Relaxed structures: SnGe5Si2

One point defect at a time was put into SnGe5Si2: Si vacancy (next to 1 Ge and 3 Sn); Ge vacancy (site 2 of 5). The perfect cell has 32 atoms. Its lattice was held, and the atoms relaxed.

A neutral Si vacancy (next to 1 Ge and 3 Sn) in SnGe5Si2 (P3m1), 32-atom cell, relaxed in PBE (GPAW):
{"group": "P3m1", "cell": {"a": 8.194, "c": 13.448}, "sites": [["Ge", "1a", 0, 0, 0.0763], ["Ge", "1a", 0, 0, 0.3995], ["Ge", "1a", 0, 0, 0.5852], ["Ge", "1b", "1/3", "2/3", 0.1599], ["Ge", "1c", "2/3", "1/3", 0.6489], ["Ge", "3d", 0.1662, 0.3323, 0.6492], ["Ge", "3d", 0.3248, 0.1624, 0.1567], ["Ge", "3d", 0.5003, 0.0006, 0.3994], ["Ge", "3d", 0.5004, 0.0008, 0.5871], ["Ge", "3d", 0.5012, 0.0024, 0.1003], ["Si", "1b", "1/3", "2/3", 0.3433], ["Si", "3d", 0.0023, 0.5012, 0.9203], ["Si", "3d", 0.3316, 0.1658, 0.3414], ["Sn", "1c", "2/3", "1/3", 0.8498], ["Sn", "3d", 0.1544, 0.3088, 0.8519]]}

A neutral Ge vacancy (site 2 of 5) in SnGe5Si2 (P3m1), 32-atom cell, relaxed in PBE (GPAW):
{"group": "P3m1", "cell": {"a": 8.194, "c": 13.448}, "sites": [["Ge", "1a", 0, 0, 0.116], ["Ge", "1a", 0, 0, 0.5463], ["Ge", "1b", "1/3", "2/3", 0.1555], ["Ge", "1c", "2/3", "1/3", 0.6451], ["Ge", "3d", 0.0009, 0.5004, 0.0929], ["Ge", "3d", 0.009, 0.5045, 0.5992], ["Ge", "3d", 0.0176, 0.5088, 0.4142], ["Ge", "3d", 0.1536, 0.3073, 0.6464], ["Ge", "3d", 0.345, 0.1725, 0.1604], ["Si", "1a", 0, 0, 0.9332], ["Si", "1b", "1/3", "2/3", 0.3374], ["Si", "3d", 0.0017, 0.5009, 0.914], ["Si", "3d", 0.4463, 0.2232, 0.3332], ["Sn", "1c", "2/3", "1/3", 0.8448], ["Sn", "3d", 0.1622, 0.3244, 0.8471]]}
